Relaxed structures: NiPtCuAl

In NiPtCuAl, every Pt atom was replaced by Ru, Rh or Cd. Each began in the structure of NiPtCuAl, and the atoms and the lattice relaxed within its symmetry.

NiCdCuAl (F-43m), held on the lattice of NiPtCuAl, spin-polarized, relaxed in PBE (Quantum ESPRESSO):
{"group": "F-43m", "cell": {"a": 5.946}, "sites": [["Al", "4a", 0, 0, 0], ["Cd", "4d", 0.25, 0.25, 0.75], ["Cu", "4c", 0.25, 0.25, 0.25], ["Ni", "4b", 0, 0, 0.5]]}
